Computed properties of V2InN (R-3m)

This crystal was built from Ti2InN (R-3m) by replacing Ti by V.

Method
r2SCAN: meta-GGA DFT (our DFT code), gave the structure
HSE06: hybrid DFT (our DFT code), relaxed for itself

Computing times, on virtual CPUs of a shared AMD EPYC server
Method | k-points | One run
r2SCAN (our DFT code) | 14×14×14 | 60 s on 1 CPU
SCAN (VASP) | 14×14×14 | not given
HSE03 (our DFT code) | 11×11×11 | 51 s on 6 CPUs
HSE06 (our DFT code) | 11×11×11 | 64 s on 6 CPUs
PBEsol+DMFT (w2dynamics) | 16×16×16 | not given
One run is the wall time to compute the 4-atom cell from scratch, at fixed geometry with those k-points, plus any analysis of its bands, orbitals and charges, which differs between methods. DMFT's k-points and times are for primitive cells, which can have fewer atoms, and one run covers its bands and all the iterations of its loop.

The plasma energy is the unscreened one, from the bands' slopes on the Fermi surface, which was sampled on a fine grid of its own, and not on the k-mesh. It is not the plasmon's energy, which is shifted by transitions between bands. Among metals that have been measured, Drude fits to optical data mostly come within 10% of such values for simple and noble metals. They are up to about 40% lower for transition metals and their compounds, and lower still for strongly correlated ones. The mean over directions is a root mean square. The resistivity is only the part that phonons cause in a perfect, ordered crystal, by the Boltzmann equation with harmonic phonons and no thermal expansion. In tests, half of 74 compounds measured 1.1 to 2 times r2SCAN's value, or 1.2 to 2.1 times PBEsol's, in part from their defects. A quarter measured more, carbides often several times as much, and a few about a third less than was computed. With a mean free path under about 3 nm a real metal's resistivity begins to saturate. That is left out, and may be why PBEsol puts titanium's and vanadium's about 25% high. Vanadium's is 60% high in r2SCAN, which makes its coupling too strong. The mean over directions is the inverse of the mean conductivity, and is near a polycrystal's value. HSE06 tends to make a metal's bands too wide and its moments too large, so a GGA is often nearer to measurement.

Properties
Method | Formation energy (eV/atom) | Volume per atom (Å³) | Resistivity from phonons at 300 K (mean over directions), in μΩ cm | Drude plasma energy (mean over directions), in eV
r2SCAN | −0.665 | 13.13 | 46.6 | 4.85
HSE06 | −0.610 | 12.96 | n/a | n/a

It has no band gap in r2SCAN, and the states at the Fermi level are mainly V d. It has none in HSE03 or HSE06 either. PBEsol in our DFT code disagrees on the resistivity from phonons at 300 K (mean over directions), giving 29.4 μΩ cm. Dynamical mean-field theory (PBEsol+DMFT in w2dynamics; U = 5.8 eV and J = 0.64 eV on V d; a static U of 6 eV on N p) describes the paramagnet at 600 K. Such results depend on U and J, and some true Mott insulators stay metals. The paramagnet is a Fermi liquid. It has a mass enhancement of 1.4 and no large unscreened d moment.

Stability
At 0 K, r2SCAN finds no imaginary vibration in a supercell of 500 atoms.

Structure
The crystal is trigonal, R-3m (No. 166, hexagonal axes), with a = 3.009 Å, c = 20.098 Å. Its sites are N 3b (0, 0, 1/2); V 6c (0, 0, 0.2162); In 3a (0, 0, 0).